Relaxed structures: Hf3Zr2N5

One point defect at a time was put into Hf3Zr2N5: N vacancy (site 2 of 3); Zr-on-Hf antisite (site 2 of 2). The perfect cell has 30 atoms. Its lattice was held, and the atoms relaxed.

A neutral Zr-on-Hf antisite (site 2 of 2) in Hf3Zr2N5 (Immm), 30-atom cell, relaxed in PBEsol (VASP):
{"group": "C2/m", "cell": {"a": 5.528, "b": 15.992, "c": 7.815, "beta": 90.04}, "sites": [["Hf", "4g", 0, 0.3009, 0], ["Hf", "4i", 0.1687, 0, 0.6668], ["Hf", "8j", 0.1659, 0.1997, 0.6663], ["N", "2d", 0, 0.5, 0.5], ["N", "4h", 0, 0.0995, 0.5], ["N", "4h", 0, 0.2973, 0.5], ["N", "4i", 0.1611, 0, 0.1694], ["N", "8j", 0.1663, 0.203, 0.1664], ["N", "8j", 0.1698, 0.3987, 0.1692], ["Zr", "2b", 0, 0.5, 0], ["Zr", "4g", 0, 0.0997, 0], ["Zr", "8j", 0.1666, 0.3999, 0.6671]]}
